Relaxed structures: TiMo3Al2C2

A uniaxial stress strained TiMo3Al2C2 along [0001]. Positive strain is tensile. The atoms and the rest of the lattice relaxed, so that the only stress is the imposed one.

TiMo3Al2C2 (P3m1), relaxed in LDA (VASP):
{"group": "P3m1", "cell": {"a": 2.987, "c": 13.333}, "sites": [["Al", "1a", 0, 0, 0.2494], ["Al", "1c", "2/3", "1/3", 0.7519], ["C", "1b", "1/3", "2/3", 0.0005], ["C", "1b", "1/3", "2/3", 0.5], ["Mo", "1a", 0, 0, 0.9115], ["Mo", "1c", "2/3", "1/3", 0.0898], ["Mo", "1c", "2/3", "1/3", 0.4114], ["Ti", "1a", 0, 0, 0.5854]]}

TiMo3Al2C2 (P3m1), -1% uniaxial strain along [0001], relaxed in PBEsol (Quantum ESPRESSO):
{"group": "P3m1", "cell": {"a": 3.008, "c": 13.285}, "sites": [["Al", "1a", 0, 0, 0.2494], ["Al", "1c", "2/3", "1/3", 0.7521], ["C", "1b", "1/3", "2/3", 0.0006], ["C", "1b", "1/3", "2/3", 0.4999], ["Mo", "1a", 0, 0, 0.9118], ["Mo", "1c", "2/3", "1/3", 0.0896], ["Mo", "1c", "2/3", "1/3", 0.4113], ["Ti", "1a", 0, 0, 0.5853]]}

TiMo3Al2C2 (P3m1), +1% uniaxial strain along [0001], relaxed in PBEsol (Quantum ESPRESSO):
{"group": "P3m1", "cell": {"a": 2.991, "c": 13.553}, "sites": [["Al", "1a", 0, 0, 0.2492], ["Al", "1c", "2/3", "1/3", 0.7526], ["C", "1b", "1/3", "2/3", 0.0006], ["C", "1b", "1/3", "2/3", 0.4997], ["Mo", "1a", 0, 0, 0.9121], ["Mo", "1c", "2/3", "1/3", 0.0893], ["Mo", "1c", "2/3", "1/3", 0.4117], ["Ti", "1a", 0, 0, 0.5847]]}

TiMo3Al2C2 (P3m1), +2% uniaxial strain along [0001], relaxed in PBEsol (Quantum ESPRESSO):
{"group": "P3m1", "cell": {"a": 2.983, "c": 13.688}, "sites": [["Al", "1a", 0, 0, 0.2491], ["Al", "1c", "2/3", "1/3", 0.7528], ["C", "1b", "1/3", "2/3", 0.0006], ["C", "1b", "1/3", "2/3", 0.4997], ["Mo", "1a", 0, 0, 0.9123], ["Mo", "1c", "2/3", "1/3", 0.0891], ["Mo", "1c", "2/3", "1/3", 0.4119], ["Ti", "1a", 0, 0, 0.5844]]}

TiMo3Al2C2 (P3m1), +2% uniaxial strain along [0001], relaxed in LDA (VASP):
{"group": "P3m1", "cell": {"a": 2.97, "c": 13.599}, "sites": [["Al", "1a", 0, 0, 0.2492], ["Al", "1c", "2/3", "1/3", 0.7524], ["C", "1b", "1/3", "2/3", 0.0006], ["C", "1b", "1/3", "2/3", 0.4998], ["Mo", "1a", 0, 0, 0.9118], ["Mo", "1c", "2/3", "1/3", 0.0895], ["Mo", "1c", "2/3", "1/3", 0.4119], ["Ti", "1a", 0, 0, 0.5848]]}

TiMo3Al2C2 (P3m1), +2% uniaxial strain along [0001], other dimensions held, relaxed in PBEsol (Quantum ESPRESSO):
{"group": "P3m1", "cell": {"a": 2.999, "c": 13.688}, "sites": [["Al", "1a", 0, 0, 0.249], ["Al", "1c", "2/3", "1/3", 0.7532], ["C", "1b", "1/3", "2/3", 0.0007], ["C", "1b", "1/3", "2/3", 0.4994], ["Mo", "1a", 0, 0, 0.9129], ["Mo", "1c", "2/3", "1/3", 0.0887], ["Mo", "1c", "2/3", "1/3", 0.4121], ["Ti", "1a", 0, 0, 0.5839]]}
